Relaxed structures: Ti3Cu2In3

Biaxial strain was applied to Ti3Cu2In3 in the (0001) plane. Positive strain is tensile. Indices refer to the conventional cell of the ordered crystal (P-62m). The atoms and the rest of the lattice relaxed, so that the only stress is the imposed one.

Ti3Cu2In3 (P-62m), spin-polarized, unstable to distortion according to a learned potential, relaxed in rVV10 (our DFT code):
{"group": "P-62m", "cell": {"a": 7.283, "c": 3.1}, "sites": [["Cu", "2d", "1/3", "2/3", 0.5], ["In", "3g", 0, 0.2427, 0.5], ["Ti", "3f", 0, 0.5913, 0]]}

Ti3Cu2In3 (P-62m), -0.8% biaxial strain in the (0001) plane, spin-polarized, relaxed in PBEsol (VASP):
{"group": "P-62m", "cell": {"a": 7.076, "c": 3.088}, "sites": [["Cu", "2d", "1/3", "2/3", 0.5], ["In", "3g", 0, 0.2427, 0.5], ["Ti", "3f", 0, 0.5904, 0]]}

Ti3Cu2In3 (P-62m), -0.8% biaxial strain in the (0001) plane, spin-polarized, relaxed in rVV10 (our DFT code):
{"group": "P-62m", "cell": {"a": 7.225, "c": 3.128}, "sites": [["Cu", "2d", "1/3", "2/3", 0.5], ["In", "3g", 0, 0.2428, 0.5], ["Ti", "3f", 0, 0.5908, 0]]}

Ti3Cu2In3 (P-62m), -0.8% biaxial strain in the (0001) plane, spin-polarized, relaxed in r2SCAN (our DFT code):
{"group": "P-62m", "cell": {"a": 7.109, "c": 3.128}, "sites": [["Cu", "2d", "1/3", "2/3", 0.5], ["In", "3g", 0, 0.2427, 0.5], ["Ti", "3f", 0, 0.5887, 0]]}

Ti3Cu2In3 (P-62m), -0.8% biaxial strain in the (0001) plane, spin-polarized, relaxed in HSE06 (our DFT code):
{"group": "P-62m", "cell": {"a": 7.137, "c": 3.118}, "sites": [["Cu", "2d", "1/3", "2/3", 0.5], ["In", "3g", 0, 0.2425, 0.5], ["Ti", "3f", 0, 0.589, 0]]}

Ti3Cu2In3 (P-62m), +0.8% biaxial strain in the (0001) plane, spin-polarized, relaxed in PBEsol (VASP):
{"group": "P-62m", "cell": {"a": 7.19, "c": 3.032}, "sites": [["Cu", "2d", "1/3", "2/3", 0.5], ["In", "3g", 0, 0.2424, 0.5], ["Ti", "3f", 0, 0.5912, 0]]}

Ti3Cu2In3 (P-62m), +0.8% biaxial strain in the (0001) plane, spin-polarized, relaxed in rVV10 (our DFT code):
{"group": "P-62m", "cell": {"a": 7.341, "c": 3.074}, "sites": [["Cu", "2d", "1/3", "2/3", 0.5], ["In", "3g", 0, 0.2426, 0.5], ["Ti", "3f", 0, 0.5918, 0]]}

Ti3Cu2In3 (P-62m), +0.8% biaxial strain in the (0001) plane, spin-polarized, relaxed in r2SCAN (our DFT code) (doubtful):
{"group": "P-62m", "cell": {"a": 7.224, "c": 3.076}, "sites": [["Cu", "2d", "1/3", "2/3", 0.5], ["In", "3g", 0, 0.2427, 0.5], ["Ti", "3f", 0, 0.5898, 0]]}

Ti3Cu2In3 (P-62m), +0.8% biaxial strain in the (0001) plane, spin-polarized, relaxed in HSE06 (our DFT code) (doubtful):
{"group": "P-62m", "cell": {"a": 7.252, "c": 3.07}, "sites": [["Cu", "2d", "1/3", "2/3", 0.5], ["In", "3g", 0, 0.2429, 0.5], ["Ti", "3f", 0, 0.5898, 0]]}

Ti3Cu2In3 (P-62m), +1.6% biaxial strain in the (0001) plane, spin-polarized, relaxed in PBEsol (VASP):
{"group": "P-62m", "cell": {"a": 7.247, "c": 3.008}, "sites": [["Cu", "2d", "1/3", "2/3", 0.5], ["In", "3g", 0, 0.2423, 0.5], ["Ti", "3f", 0, 0.5917, 0]]}

Ti3Cu2In3 (P-62m), +1.6% biaxial strain in the (0001) plane, spin-polarized, relaxed in rVV10 (our DFT code):
{"group": "P-62m", "cell": {"a": 7.4, "c": 3.051}, "sites": [["Cu", "2d", "1/3", "2/3", 0.5], ["In", "3g", 0, 0.2426, 0.5], ["Ti", "3f", 0, 0.5923, 0]]}

Ti3Cu2In3 (P-62m), +1.6% biaxial strain in the (0001) plane, spin-polarized, relaxed in r2SCAN (our DFT code) (doubtful):
{"group": "P-62m", "cell": {"a": 7.281, "c": 3.052}, "sites": [["Cu", "2d", "1/3", "2/3", 0.5], ["In", "3g", 0, 0.2427, 0.5], ["Ti", "3f", 0, 0.5903, 0]]}

Ti3Cu2In3 (P-62m), +1.6% biaxial strain in the (0001) plane, spin-polarized, relaxed in HSE06 (our DFT code) (doubtful):
{"group": "P-62m", "cell": {"a": 7.309, "c": 3.05}, "sites": [["Cu", "2d", "1/3", "2/3", 0.5], ["In", "3g", 0, 0.243, 0.5], ["Ti", "3f", 0, 0.5902, 0]]}

Ti3Cu2In3 (P-62m), +1.6% biaxial strain in the (0001) plane, other dimensions held, spin-polarized, relaxed in PBEsol (VASP):
{"group": "P-62m", "cell": {"a": 7.247, "c": 3.059}, "sites": [["Cu", "2d", "1/3", "2/3", 0.5], ["In", "3g", 0, 0.2431, 0.5], ["Ti", "3f", 0, 0.5914, 0]]}

Ti3Cu2In3 (P-62m), +1.6% biaxial strain in the (0001) plane, other dimensions held, spin-polarized, relaxed in rVV10 (our DFT code):
{"group": "P-62m", "cell": {"a": 7.4, "c": 3.1}, "sites": [["Cu", "2d", "1/3", "2/3", 0.5], ["In", "3g", 0, 0.2434, 0.5], ["Ti", "3f", 0, 0.5919, 0]]}

Ti3Cu2In3 (P-62m), +1.6% biaxial strain in the (0001) plane, other dimensions held, spin-polarized, relaxed in r2SCAN (our DFT code) (doubtful):
{"group": "P-62m", "cell": {"a": 7.281, "c": 3.102}, "sites": [["Cu", "2d", "1/3", "2/3", 0.5], ["In", "3g", 0, 0.2435, 0.5], ["Ti", "3f", 0, 0.5899, 0]]}

Ti3Cu2In3 (P-62m), +1.6% biaxial strain in the (0001) plane, other dimensions held, spin-polarized, relaxed in HSE06 (our DFT code) (doubtful):
{"group": "P-62m", "cell": {"a": 7.309, "c": 3.092}, "sites": [["Cu", "2d", "1/3", "2/3", 0.5], ["In", "3g", 0, 0.2437, 0.5], ["Ti", "3f", 0, 0.5898, 0]]}
